Relaxed structures from a DFT study of La on Sn's site in SnO2 (P42/mnm)

They can include metastable forms and reference structures, such as a clean host or a free molecule. Learned potentials proposed many of the starting structures, and made any amorphous part.

A periodic cell (LaO48Sn23, charge -1), relaxed in r2SCAN:
72
Lattice="9.5187 0 0 0 9.5187 0 0 0 9.6027" pbc="T T T"
O 3.895 0.944 1.595
Sn 2.434 2.4 1.607
Sn 7.087 2.433 1.641
O 0.927 3.813 1.608
O 5.649 3.852 1.584
O 8.583 5.633 1.598
O 3.825 5.706 1.624
Sn 7.106 7.073 1.609
Sn 2.365 7.15 1.611
O 5.687 8.572 1.607
O 0.95 8.543 1.742
O 8.5 1.063 1.934
O 1.504 1.436 3.193
O 6.124 1.518 3.23
O 3.306 3.315 3.215
O 7.975 3.414 3.235
Sn 0.006 4.746 3.206
Sn 4.751 4.76 3.209
O 1.492 6.154 3.213
O 6.21 6.192 3.22
O 3.343 8.037 3.214
O 8.057 8.033 3.189
Sn 0.02 9.496 3.241
Sn 4.768 9.507 3.204
O 3.818 0.89 4.798
O 8.599 0.927 4.798
Sn 2.382 2.351 4.797
Sn 7.136 2.379 4.798
O 0.899 3.78 4.798
O 5.657 3.833 4.798
O 3.841 5.684 4.798
O 8.642 5.717 4.798
Sn 2.395 7.117 4.797
Sn 7.162 7.136 4.797
O 0.942 8.557 4.798
O 5.718 8.601 4.798
O 1.504 1.436 6.403
O 6.125 1.518 6.364
O 3.306 3.315 6.379
O 7.976 3.413 6.362
Sn 0.005 4.746 6.391
Sn 4.751 4.759 6.387
O 1.491 6.157 6.381
O 6.21 6.192 6.376
O 3.344 8.037 6.381
O 8.059 8.031 6.404
Sn 0.02 9.495 6.356
Sn 4.768 9.508 6.392
O 8.497 1.059 7.663
O 0.952 8.544 7.854
O 3.898 0.948 8.001
Sn 2.435 2.402 7.989
Sn 7.087 2.43 7.955
O 0.93 3.816 7.988
O 5.645 3.848 8.012
O 8.584 5.634 7.999
O 3.823 5.704 7.972
Sn 2.364 7.149 7.984
Sn 7.108 7.075 7.986
O 5.688 8.573 7.989
La 9.316 0.187 9.598
O 6.313 1.389 9.6
O 1.648 1.52 9.598
O 8.106 3.228 9.599
O 3.325 3.371 9.6
Sn 0.015 4.737 9.599
Sn 4.706 4.805 9.6
O 1.464 6.199 9.6
O 6.157 6.166 9.597
O 7.973 7.872 9.6
O 3.303 8.063 9.598
Sn 4.779 9.499 9.599

A periodic cell (LaO48Sn23, charge -1), relaxed in r2SCAN:
72
Lattice="9.5187 0 0 0 9.5187 0 0 0 9.6027" pbc="T T T"
O 3.857 0.935 1.601
Sn 2.432 2.427 1.611
Sn 7.111 2.407 1.625
O 5.677 3.846 1.604
O 0.941 3.854 1.603
O 3.84 5.675 1.607
O 8.581 5.658 1.602
Sn 2.404 7.115 1.623
Sn 7.094 7.088 1.611
O 5.669 8.582 1.602
O 8.507 1.006 1.845
O 1.006 8.515 1.829
O 1.473 1.47 3.189
O 6.136 1.512 3.223
O 3.317 3.312 3.222
O 8.011 3.378 3.223
Sn 0.002 4.757 3.204
Sn 4.761 4.759 3.211
O 1.507 6.143 3.222
O 6.205 6.204 3.221
O 3.379 8.009 3.221
O 8.052 8.043 3.19
Sn 0.003 9.516 3.24
Sn 4.761 9.517 3.204
O 3.8 0.892 4.798
O 8.582 0.935 4.797
Sn 2.368 2.363 4.797
Sn 7.128 2.39 4.796
O 0.899 3.799 4.797
O 5.679 3.844 4.798
O 3.843 5.674 4.797
O 8.624 5.715 4.798
Sn 2.394 7.125 4.796
Sn 7.156 7.151 4.797
O 0.942 8.58 4.797
O 5.722 8.622 4.797
O 1.472 1.47 6.405
O 6.138 1.511 6.37
O 3.317 3.312 6.372
O 8.012 3.376 6.37
Sn 0.003 4.757 6.391
Sn 4.76 4.76 6.384
O 1.507 6.143 6.371
O 6.204 6.205 6.373
O 3.38 8.009 6.372
O 8.053 8.043 6.404
Sn 0.003 9.516 6.354
Sn 4.762 9.516 6.391
O 8.505 1.004 7.751
O 1.006 8.516 7.767
O 3.857 0.935 7.992
Sn 2.432 2.427 7.983
Sn 7.112 2.407 7.968
O 5.678 3.846 7.99
O 0.941 3.854 7.992
O 3.841 5.676 7.987
O 8.58 5.657 7.992
Sn 2.404 7.115 7.97
Sn 7.093 7.088 7.982
O 5.67 8.582 7.992
La 9.504 0.016 9.6
O 6.247 1.436 9.598
O 1.604 1.601 9.599
O 8.087 3.267 9.598
O 3.359 3.353 9.598
Sn 0.003 4.756 9.598
Sn 4.757 4.763 9.598
O 1.438 6.242 9.598
O 6.16 6.167 9.598
O 7.928 7.907 9.598
O 3.278 8.078 9.598
Sn 4.762 9.516 9.598

A periodic cell (LaO96Sn47, charge -1), relaxed in r2SCAN:
144
Lattice="-9.5187 -9.5187 0 9.5187 -9.5187 0 0 -9.5187 9.6027" pbc="T T T"
O -1.412 -15.803 0
O 3.338 -15.673 0
Sn 0.008 -14.292 0
Sn 4.754 -14.272 0
Sn -4.803 -14.23 0
O 6.159 -12.859 0
O -3.316 -12.814 0
O 1.457 -12.826 0
O -6.232 -10.958 0
O -1.455 -10.97 0
O 3.31 -10.97 0
Sn -4.773 -9.509 0
Sn -0.002 -9.512 0
Sn 4.78 -9.523 0
La 9.339 -9.341 0
O -3.308 -8.057 0
O 1.457 -8.06 0
O 6.303 -8.112 0
O -7.891 -7.971 0
O -1.458 -6.206 0
O 3.299 -6.197 0
Sn -0.005 -4.743 0
O 1.446 -3.287 0
O -1.553 -1.624 0
Sn -2.426 -16.603 1.648
Sn 2.423 -16.623 1.614
O -3.866 -15.171 1.582
O 0.922 -15.198 1.615
O -0.933 -13.356 1.585
O -5.701 -13.33 1.611
O 3.83 -13.343 1.614
Sn -7.161 -11.872 1.62
Sn -2.384 -11.895 1.596
Sn 2.382 -11.896 1.598
Sn 7.105 -11.943 1.614
O -3.836 -10.442 1.594
O 0.926 -10.44 1.586
O 5.68 -10.442 1.615
O -5.653 -8.575 1.615
O -0.93 -8.584 1.585
O 3.846 -8.578 1.585
Sn -2.388 -7.128 1.598
Sn 2.382 -7.13 1.596
O -3.836 -5.681 1.612
O 0.927 -5.68 1.594
O -0.937 -3.86 1.616
O -8.568 -10.473 1.77
O -1.023 -17.984 1.938
O -1.467 -20.508 3.21
O 1.484 -17.575 3.213
O -3.403 -17.503 3.238
O -6.219 -15.724 3.2
O 3.308 -15.715 3.218
O -1.539 -15.618 3.241
Sn -4.77 -14.262 3.211
Sn -0.008 -14.264 3.204
Sn 4.756 -14.272 3.202
O -8.036 -12.86 3.226
O -3.308 -12.815 3.2
O 1.454 -12.82 3.193
O 6.202 -12.827 3.22
O -6.176 -10.995 3.225
O -1.455 -10.972 3.184
O 3.304 -10.966 3.193
Sn -4.755 -9.52 3.204
Sn -0.005 -9.509 3.171
Sn 4.752 -9.507 3.204
O -3.305 -8.059 3.196
O 1.46 -8.061 3.184
O -1.456 -6.208 3.196
Sn 0.006 -4.761 3.204
Sn 0.015 -19.048 3.273
O 0.93 -10.447 4.74
O -0.928 -8.584 4.747
O -0.91 -22.848 4.796
Sn -2.374 -21.407 4.806
Sn 2.382 -21.415 4.808
O -3.823 -19.947 4.797
O 3.82 -18.119 4.798
Sn 2.375 -16.659 4.806
Sn -2.385 -16.647 4.811
Sn 7.133 -16.647 4.792
O -3.848 -15.19 4.809
O 0.911 -15.213 4.796
O 5.671 -15.19 4.793
O -5.687 -13.345 4.809
O -0.91 -13.329 4.806
O 3.831 -13.345 4.793
Sn -2.373 -11.888 4.796
Sn 2.382 -11.896 4.794
O -3.822 -10.428 4.805
O 3.82 -8.601 4.804
Sn 2.375 -7.14 4.796
O 0.911 -5.694 4.806
O 0.929 -19.966 4.862
O -0.928 -18.102 4.855
Sn 0.015 -9.529 6.329
Sn -0.009 -23.782 6.398
O 1.453 -22.338 6.41
O -1.455 -20.49 6.418
O 3.304 -20.485 6.409
Sn -4.755 -19.038 6.398
Sn -0.005 -19.027 6.431
Sn 4.751 -19.025 6.399
O -3.305 -17.578 6.406
O 1.46 -17.579 6.418
O 6.115 -17.502 6.364
O -6.21 -15.715 6.384
O -1.457 -15.726 6.407
O 3.299 -15.724 6.402
O 7.98 -15.619 6.361
Sn -4.763 -14.272 6.4
Sn 0.006 -14.279 6.398
Sn 4.748 -14.263 6.391
O 1.483 -12.86 6.376
O -3.317 -12.827 6.382
O 6.211 -12.815 6.402
O -1.466 -10.99 6.392
O 3.343 -10.995 6.377
O 1.484 -8.056 6.389
O 8.495 -17.987 7.665
O 0.952 -10.472 7.832
O 0.923 -24.716 7.987
O -0.934 -22.874 8.017
O 3.83 -22.862 7.988
Sn -2.384 -21.413 8.006
Sn 2.382 -21.415 8.004
O -3.836 -19.961 8.008
O 0.925 -19.959 8.016
O 5.68 -19.961 7.987
O -5.653 -18.094 7.987
O -0.93 -18.102 8.018
O 3.846 -18.097 8.018
Sn -7.095 -16.623 7.989
Sn -2.387 -16.646 8.005
Sn 2.381 -16.649 8.006
Sn 7.093 -16.604 7.954
O -3.836 -15.199 7.99
O 0.927 -15.199 8.008
O 5.652 -15.171 8.02
O -0.937 -13.379 7.987
O 3.817 -13.33 7.991
Sn -2.413 -11.943 7.989
Sn 2.357 -11.872 7.982

A periodic cell (LaO96Sn47, charge +1), relaxed in r2SCAN:
144
Lattice="-9.5187 -9.5187 0 9.5187 -9.5187 0 0 -9.5187 9.6027" pbc="T T T"
O 3.15 -15.901 0.017
Sn 4.673 -14.365 0.006
Sn 0.019 -14.313 0.008
Sn -4.725 -9.513 0.024
Sn 0.006 -9.514 0.004
Sn 4.78 -9.529 0.002
O -3.298 -8.053 0
O 1.468 -8.061 0.006
O -1.462 -6.196 0.003
O 3.321 -6.188 0.002
Sn 0.002 -4.732 0.003
O 1.406 -3.193 0.026
O -1.521 -1.753 0.012
O -7.904 -8.908 0.772
O 0.907 -15.324 1.603
O -3.863 -15.157 1.566
O -0.906 -13.393 1.596
O 3.775 -13.433 1.603
O -5.682 -13.337 1.613
Sn 7.048 -12.016 1.606
Sn -7.06 -11.864 1.585
Sn -2.354 -11.914 1.598
Sn 2.38 -11.913 1.594
O -3.81 -10.463 1.611
O 0.934 -10.454 1.58
O 5.71 -10.445 1.604
O -8.33 -10.064 1.608
O -0.923 -8.585 1.577
O 3.87 -8.577 1.58
Sn -2.372 -7.125 1.602
Sn 2.398 -7.123 1.578
O -3.893 -5.732 1.604
O 0.962 -5.642 1.592
O -0.972 -3.893 1.61
Sn -2.438 -16.57 1.657
O -5.53 -8.524 1.662
Sn 2.414 -16.732 1.761
O -0.991 -17.929 1.926
O -1.401 -20.515 3.144
O -8.12 -12.688 3.143
O 1.467 -8.063 3.149
O -3.385 -17.51 3.235
O -6.198 -15.716 3.17
Sn -4.75 -14.256 3.207
Sn 0.01 -14.303 3.216
Sn 4.748 -14.292 3.215
O 1.461 -12.852 3.184
O -3.289 -12.818 3.205
O 6.19 -12.831 3.239
O -6.179 -10.956 3.208
O -1.437 -10.982 3.185
O 3.327 -10.996 3.179
Sn -4.693 -9.525 3.233
Sn -0.002 -9.512 3.155
Sn 4.763 -9.518 3.197
O -3.259 -8.065 3.209
O -1.451 -6.188 3.191
Sn 0.014 -4.736 3.187
Sn -0.057 -18.953 3.326
O 3.302 -15.731 3.272
O -1.543 -15.624 3.264
O 1.455 -17.571 3.362
O 0.942 -10.45 4.723
O -0.905 -8.579 4.738
Sn 2.386 -7.145 4.725
O -0.881 -22.822 4.78
Sn -2.34 -21.391 4.796
Sn 2.376 -21.385 4.795
O -3.791 -19.941 4.787
O 0.913 -19.94 4.838
O 3.845 -18.131 4.819
Sn -2.419 -16.632 4.833
O -8.575 -15.18 4.779
O -3.861 -15.179 4.809
O 0.931 -15.212 4.826
O 5.663 -15.193 4.803
O -5.714 -13.335 4.781
O -0.897 -13.338 4.81
O 3.821 -13.35 4.793
Sn -2.342 -11.893 4.8
Sn 2.378 -11.906 4.785
O -3.799 -10.446 4.829
O 3.832 -8.608 4.793
Sn -2.368 -7.118 4.789
O -0.977 -18.094 4.913
Sn 2.412 -16.652 4.889
O -6.195 -15.703 6.299
O 7.96 -15.56 6.336
Sn 0.027 -9.542 6.305
O 1.513 -8.063 6.338
Sn 0.002 -23.782 6.384
O 1.459 -22.342 6.397
O -1.429 -20.496 6.418
O 3.321 -20.504 6.416
Sn -4.751 -19.053 6.394
Sn 4.775 -19.031 6.415
O -3.346 -17.561 6.428
O 6.141 -17.504 6.369
O -1.48 -15.71 6.421
O 3.324 -15.71 6.448
Sn -4.776 -14.252 6.386
Sn 0.013 -14.279 6.407
Sn 4.751 -14.226 6.394
O -3.333 -12.838 6.371
O 1.453 -12.811 6.392
O 6.228 -12.799 6.395
O -1.461 -10.997 6.429
O 3.332 -10.981 6.367
Sn 0.007 -19.024 6.458
O 1.47 -17.582 6.46
O 8.572 -17.843 7.575
Sn -7.043 -16.608 7.843
Sn 7.081 -16.546 7.929
O 0.952 -10.361 7.895
O 0.914 -24.823 8.001
O 3.75 -22.962 8.003
O -0.898 -22.895 8.017
Sn -2.364 -21.415 8.003
Sn 2.379 -21.424 8.006
O 0.936 -19.969 8.025
O 5.716 -19.966 8.006
O -3.82 -19.941 8.005
O -5.731 -18.137 8.024
O -0.928 -18.104 8.028
O 3.868 -18.098 8.027
Sn -2.382 -16.643 8.013
Sn 2.395 -16.643 8.032
O -3.927 -15.261 8.001
O 0.948 -15.176 8.023
O 5.65 -15.141 8.018
O -0.951 -13.404 7.989
O 3.8 -13.301 7.993
Sn -2.45 -12.012 7.992
Sn 2.336 -11.821 7.981
La 8.989 -18.831 9.505
O -1.407 -25.331 9.596
Sn -4.801 -23.724 9.588
O 1.47 -22.385 9.601
O 6.081 -22.428 9.593
O -3.292 -22.337 9.598
O -6.156 -20.499 9.591
O -1.436 -20.505 9.602
O 3.329 -20.522 9.601
O 6.371 -17.668 9.588

A periodic cell (LaO48Sn23, charge +1), relaxed in HSE06:
72
Lattice="9.5187 0 0 0 9.5187 0 0 0 9.6027" pbc="T T T"
O 3.171 3.155 0.011
O 1.434 6.273 0.015
Sn 4.81 9.509 0.007
O 1.615 0.606 0.753
O 4.009 0.984 1.624
Sn 7.088 2.477 1.645
O 0.939 3.748 1.585
O 5.596 3.825 1.563
O 3.79 5.616 1.599
O 8.577 5.585 1.589
Sn 7.074 6.999 1.593
Sn 2.472 7.146 1.566
O 5.729 8.567 1.595
O 1.207 8.98 1.577
Sn 2.428 2.305 1.72
O 8.539 1.129 1.891
O 1.42 6.309 3.114
O 8.129 8.033 3.114
O 6.18 1.522 3.232
O 3.315 3.303 3.224
O 7.978 3.425 3.242
Sn 0.019 4.753 3.187
Sn 4.755 4.758 3.209
O 6.212 6.202 3.225
O 3.357 8.053 3.175
Sn 4.829 9.509 3.211
Sn 9.461 0.093 3.271
O 1.469 1.47 3.303
O 3.849 0.887 4.798
O 8.562 0.946 4.837
Sn 2.417 2.375 4.805
Sn 7.11 2.417 4.809
O 0.941 3.846 4.789
O 5.632 3.865 4.799
O 3.797 5.698 4.76
O 8.661 5.734 4.774
Sn 2.373 7.159 4.765
Sn 7.215 7.165 4.778
O 0.924 8.614 4.75
O 5.756 8.606 4.797
O 3.34 3.352 6.332
O 7.945 3.471 6.346
O 1.536 1.463 6.402
O 6.118 1.535 6.385
Sn 0.011 4.763 6.374
Sn 4.737 4.831 6.365
O 1.462 6.217 6.37
O 6.206 6.214 6.354
O 3.345 8.036 6.368
O 8.071 8.027 6.427
Sn 0.03 9.505 6.355
Sn 4.784 9.502 6.393
O 8.569 1.192 7.612
Sn 2.505 2.45 7.865
Sn 7.081 2.493 7.933
O 0.951 8.641 7.897
O 3.825 0.916 8.031
O 0.942 3.755 8.008
O 5.559 3.824 8.002
O 3.733 5.642 7.984
O 8.605 5.603 7.989
Sn 7.086 7.016 7.976
Sn 2.332 7.2 7.969
O 5.722 8.603 7.996
La 8.989 0.179 9.513
O 6.379 1.372 9.579
O 8.09 3.253 9.587
Sn 0.028 4.742 9.6
Sn 4.647 4.741 9.581
O 6.102 6.126 9.576
O 8.002 7.733 9.598
O 3.374 8.024 9.576

A periodic cell (LaO48Sn23, charge -1), relaxed in HSE06:
72
Lattice="9.5187 0 0 0 9.5187 0 0 0 9.6027" pbc="T T T"
La 9.339 0.168 0
O 3.895 0.94 1.595
Sn 2.436 2.403 1.604
Sn 7.093 2.425 1.643
O 0.927 3.821 1.604
O 5.653 3.848 1.589
O 8.584 5.631 1.596
O 3.827 5.7 1.622
Sn 2.364 7.15 1.618
Sn 7.106 7.072 1.603
O 5.68 8.574 1.605
O 0.955 8.544 1.748
O 8.503 1.05 1.912
O 1.504 1.448 3.193
O 6.131 1.516 3.23
O 3.306 3.313 3.213
O 7.982 3.402 3.234
Sn 0.005 4.75 3.202
Sn 4.753 4.759 3.208
O 1.492 6.159 3.218
O 6.211 6.196 3.216
O 3.343 8.035 3.218
O 8.05 8.026 3.189
Sn 0.016 9.498 3.233
Sn 4.765 9.511 3.203
O 3.82 0.893 4.798
O 8.604 0.92 4.798
Sn 2.379 2.358 4.798
Sn 7.138 2.376 4.798
O 0.896 3.793 4.798
O 5.657 3.839 4.798
O 3.842 5.683 4.798
O 8.637 5.71 4.797
Sn 2.388 7.125 4.799
Sn 7.158 7.138 4.798
O 0.932 8.569 4.797
O 5.71 8.605 4.798
O 1.503 1.448 6.403
O 6.132 1.515 6.364
O 3.306 3.314 6.382
O 7.983 3.401 6.362
Sn 0.004 4.75 6.393
Sn 4.753 4.759 6.388
O 1.491 6.16 6.378
O 6.211 6.195 6.38
O 3.343 8.035 6.379
O 8.051 8.026 6.407
Sn 0.018 9.497 6.361
Sn 4.764 9.51 6.392
O 8.5 1.048 7.684
O 0.954 8.546 7.849
O 3.897 0.942 8
Sn 2.438 2.404 7.992
Sn 7.091 2.425 7.952
O 0.928 3.822 7.991
O 5.651 3.846 8.007
O 8.585 5.632 7.999
O 3.826 5.699 7.973
Sn 7.106 7.071 7.992
Sn 2.364 7.15 7.977
O 5.681 8.575 7.991
O 6.31 1.393 9.599
O 1.646 1.532 9.598
O 8.104 3.227 9.598
O 3.331 3.37 9.6
Sn 0.013 4.744 9.599
Sn 4.711 4.798 9.599
O 1.466 6.209 9.599
O 6.154 6.162 9.599
O 7.964 7.875 9.599
O 3.296 8.059 9.599
Sn 4.771 9.502 9.599

A periodic cell (LaO48Sn23, net moment 1 μB), relaxed in HSE06:
72
Lattice="9.5187 0 0 0 9.5187 0 0 0 9.6027" pbc="T T T"
La 9.275 0.212 0.034
O 1.621 1.533 0
O 1.443 6.214 0.005
O 3.91 0.938 1.586
Sn 2.447 2.394 1.601
Sn 6.965 2.462 1.576
O 0.951 3.829 1.596
O 5.629 3.904 1.583
O 8.565 5.591 1.608
O 3.807 5.71 1.619
Sn 7.104 7.054 1.595
Sn 2.354 7.165 1.612
O 5.694 8.575 1.6
O 0.937 8.581 1.738
O 8.609 1.302 2.033
O 1.528 1.431 3.204
O 6.149 1.5 3.192
O 3.312 3.311 3.21
O 8.072 3.264 3.174
Sn 0.064 4.76 3.189
Sn 4.726 4.786 3.209
O 1.49 6.197 3.218
O 6.208 6.206 3.212
O 3.33 8.038 3.217
O 8.059 8.064 3.166
Sn 4.761 9.494 3.198
Sn 0.078 9.467 3.296
O 3.84 0.891 4.794
O 8.601 0.895 4.805
Sn 7.114 2.325 4.802
Sn 2.4 2.356 4.803
O 0.915 3.797 4.788
O 5.693 3.84 4.761
O 3.839 5.672 4.809
O 8.606 5.66 4.755
Sn 2.406 7.117 4.813
Sn 7.165 7.14 4.787
O 0.955 8.554 4.843
O 5.716 8.605 4.795
O 7.99 3.372 6.332
O 1.504 1.446 6.4
O 6.123 1.505 6.371
O 3.326 3.301 6.382
Sn 4.771 4.747 6.382
Sn 9.518 4.74 6.381
O 1.456 6.182 6.382
O 6.215 6.192 6.367
O 3.322 8.04 6.396
O 8.075 8.006 6.396
Sn 0.025 9.494 6.389
Sn 4.757 9.497 6.395
O 8.492 1.039 7.694
Sn 7.092 2.435 7.933
O 0.93 8.582 7.92
O 3.896 0.931 8.007
Sn 2.435 2.395 7.992
O 0.925 3.817 7.984
O 5.655 3.851 8.013
O 8.569 5.605 7.991
O 3.805 5.699 7.952
Sn 7.113 7.066 7.981
Sn 2.334 7.152 7.988
O 5.689 8.568 7.985
O 6.339 1.349 9.59
O 8.088 3.212 9.596
O 3.343 3.353 9.595
Sn 0.01 4.733 9.591
Sn 4.674 4.832 9.578
O 6.147 6.17 9.589
O 7.982 7.862 9.599
O 3.291 8.047 9.599
Sn 4.765 9.473 9.592

A periodic cell (LaO48Sn23, charge +1), relaxed in DD-RSH-CAM:
72
Lattice="9.5187 0 0 0 9.5187 0 0 0 9.6027" pbc="T T T"
O 3.171 3.148 0.014
O 1.438 6.275 0.014
Sn 4.811 9.509 0.005
O 1.606 0.602 0.808
O 4 0.977 1.623
Sn 7.089 2.469 1.643
O 0.939 3.751 1.582
O 5.6 3.825 1.567
O 3.806 5.617 1.595
O 8.589 5.599 1.591
Sn 7.069 7.006 1.592
Sn 2.48 7.139 1.568
O 5.711 8.562 1.599
O 1.218 8.989 1.619
Sn 2.433 2.309 1.729
O 8.517 1.102 1.888
O 1.437 6.296 3.117
O 8.116 8.035 3.12
O 6.18 1.523 3.234
O 3.319 3.302 3.23
O 7.99 3.41 3.236
Sn 0.02 4.752 3.188
Sn 4.756 4.757 3.21
O 6.216 6.2 3.218
O 3.356 8.048 3.176
Sn 4.823 9.513 3.212
Sn 9.461 0.096 3.273
O 1.461 1.487 3.309
O 0.921 8.619 4.748
O 3.847 0.893 4.798
O 8.567 0.954 4.836
Sn 2.41 2.381 4.809
Sn 7.107 2.424 4.806
O 0.941 3.856 4.791
O 5.643 3.877 4.798
O 3.81 5.703 4.759
O 8.649 5.726 4.772
Sn 2.375 7.16 4.764
Sn 7.208 7.17 4.775
O 5.74 8.603 4.794
O 3.347 3.359 6.325
O 7.966 3.448 6.349
Sn 0.026 9.505 6.347
O 1.53 1.48 6.407
O 6.123 1.535 6.377
Sn 0.01 4.768 6.372
Sn 4.743 4.833 6.362
O 1.471 6.213 6.364
O 6.212 6.213 6.356
O 3.34 8.037 6.366
O 8.061 8.024 6.42
Sn 4.778 9.507 6.389
O 8.544 1.155 7.614
Sn 2.513 2.467 7.859
Sn 7.083 2.482 7.93
O 0.957 8.624 7.866
O 3.832 0.926 8.027
O 0.95 3.773 8.009
O 5.566 3.824 7.996
O 3.748 5.636 7.986
O 8.608 5.61 7.988
Sn 7.08 7.023 7.975
Sn 2.342 7.188 7.964
O 5.697 8.596 7.989
La 9.015 0.152 9.509
O 6.366 1.383 9.579
O 8.086 3.256 9.585
Sn 0.025 4.744 9.599
Sn 4.666 4.735 9.581
O 6.11 6.116 9.575
O 7.963 7.754 9.596
O 3.357 8.037 9.577

A periodic cell (LaO48Sn23, charge -1), relaxed in DD-RSH-CAM:
72
Lattice="9.5187 0 0 0 9.5187 0 0 0 9.6027" pbc="T T T"
O 3.874 0.936 1.6
Sn 2.434 2.424 1.61
Sn 7.105 2.408 1.635
O 5.666 3.844 1.606
O 0.935 3.854 1.604
O 8.579 5.642 1.601
O 3.833 5.681 1.617
Sn 2.383 7.131 1.624
Sn 7.09 7.081 1.61
O 5.659 8.578 1.605
O 0.984 8.532 1.804
O 8.503 1.009 1.87
O 1.488 1.475 3.195
O 6.151 1.502 3.229
O 3.312 3.31 3.216
O 8.011 3.364 3.229
Sn 0 4.755 3.204
Sn 4.755 4.759 3.211
O 1.492 6.165 3.222
O 6.205 6.2 3.215
O 3.349 8.023 3.222
O 8.04 8.026 3.195
Sn 0.007 9.508 3.24
Sn 4.759 9.514 3.205
O 3.821 0.901 4.798
O 8.594 0.92 4.797
Sn 2.371 2.364 4.798
Sn 7.13 2.384 4.798
O 0.908 3.818 4.798
O 5.666 3.848 4.798
O 3.842 5.673 4.798
O 8.613 5.693 4.798
Sn 2.389 7.126 4.798
Sn 7.151 7.143 4.798
O 0.931 8.582 4.797
O 5.696 8.605 4.798
O 1.487 1.475 6.401
O 6.151 1.503 6.367
O 3.312 3.31 6.38
O 8.012 3.363 6.366
Sn 0 4.755 6.392
Sn 4.754 4.76 6.385
O 1.492 6.163 6.374
O 6.205 6.201 6.38
O 3.35 8.023 6.374
O 8.039 8.027 6.401
Sn 0.006 9.507 6.353
Sn 4.759 9.514 6.391
O 8.504 1.01 7.725
O 0.983 8.532 7.79
O 3.872 0.934 7.995
Sn 2.434 2.424 7.986
Sn 7.106 2.409 7.961
O 5.668 3.846 7.989
O 0.934 3.853 7.992
O 8.579 5.642 7.995
O 3.834 5.682 7.979
Sn 2.383 7.132 7.972
Sn 7.09 7.08 7.986
O 5.659 8.577 7.991
La 9.44 0.073 9.6
O 6.27 1.423 9.599
O 1.629 1.593 9.599
O 8.089 3.246 9.599
O 3.355 3.362 9.599
Sn 0.003 4.751 9.6
Sn 4.74 4.775 9.599
O 1.445 6.236 9.599
O 6.154 6.157 9.6
O 7.918 7.888 9.599
O 3.278 8.07 9.599
Sn 4.764 9.51 9.599

A periodic cell (LaO48Sn23, net moment 1 μB), relaxed in HSE06:
72
Lattice="9.5187 0 0 0 9.5187 0 0 0 9.6027" pbc="T T T"
O 6.233 1.449 0.013
O 1.533 1.633 0.009
O 8.072 3.274 0.015
O 7.883 7.98 0.008
O 3.837 0.944 1.603
Sn 2.42 2.448 1.6
Sn 7.04 2.475 1.598
O 0.933 3.883 1.595
O 5.636 3.876 1.614
O 3.842 5.672 1.593
O 8.571 5.677 1.603
Sn 2.423 7.092 1.64
Sn 7.067 7.095 1.599
O 5.633 8.582 1.595
O 8.508 0.977 1.827
O 1.022 8.495 1.897
O 1.419 1.488 3.169
O 6.194 1.472 3.181
O 3.297 3.314 3.217
O 8.038 3.325 3.181
Sn 4.738 4.777 3.219
Sn 9.516 4.769 3.199
O 1.513 6.144 3.233
O 6.201 6.218 3.216
O 3.372 8 3.234
O 8.027 8.094 3.17
Sn 4.745 9.516 3.199
Sn 0.067 9.449 3.32
O 3.799 0.913 4.784
O 8.593 0.923 4.786
Sn 2.35 2.38 4.797
Sn 7.137 2.378 4.785
O 0.877 3.809 4.791
O 5.686 3.827 4.773
O 3.856 5.658 4.812
O 8.602 5.716 4.785
Sn 2.406 7.108 4.812
Sn 7.135 7.164 4.797
O 5.705 8.636 4.791
O 0.953 8.563 4.858
Sn 4.747 0.01 6.389
Sn 9.488 0.025 6.373
O 1.451 1.49 6.401
O 6.175 1.485 6.368
O 3.311 3.308 6.377
O 8.03 3.339 6.368
Sn 4.789 4.725 6.384
Sn 9.504 4.767 6.389
O 1.524 6.113 6.369
O 6.206 6.203 6.377
O 3.401 7.99 6.369
O 8.024 8.062 6.401
O 1.037 8.476 7.672
O 8.551 0.962 7.865
Sn 2.431 7.083 7.949
O 3.833 0.942 7.993
Sn 2.401 2.438 7.986
Sn 7.146 2.366 7.973
O 5.699 3.818 7.99
O 0.92 3.876 7.998
O 3.858 5.657 7.981
O 8.571 5.679 7.994
Sn 7.076 7.113 7.986
O 5.639 8.594 7.998
Sn 4.737 0.007 9.596
O 3.348 3.353 9.59
Sn 4.759 4.755 9.578
Sn 9.508 4.778 9.597
O 6.161 6.165 9.591
O 1.405 6.301 9.598
O 3.215 8.11 9.598
La 0.211 9.302 9.552
